Relaxed structures: RbNaO8Cl2

In RbNaO8Cl2, every Cl atom was replaced by Br or I. Each began in the structure of RbNaO8Cl2, and the atoms and the lattice relaxed within its symmetry.

RbNaO8Br2 (R3m), held on the lattice of RbNaO8Cl2, relaxed in PBE+D3(BJ) (Quantum ESPRESSO):
{"group": "R3m", "cell": {"a": 5.368, "c": 25.833}, "sites": [["Br", "3a", 0, 0, 0.251], ["Br", "3a", 0, 0, 0.7462], ["Na", "3a", 0, 0, 0.0132], ["O", "3a", 0, 0, 0.1869], ["O", "3a", 0, 0, 0.6828], ["O", "9b", 0.167, 0.3341, 0.2722], ["O", "9b", 0.1681, 0.3363, 0.7671], ["Rb", "3a", 0, 0, 0.502]]}
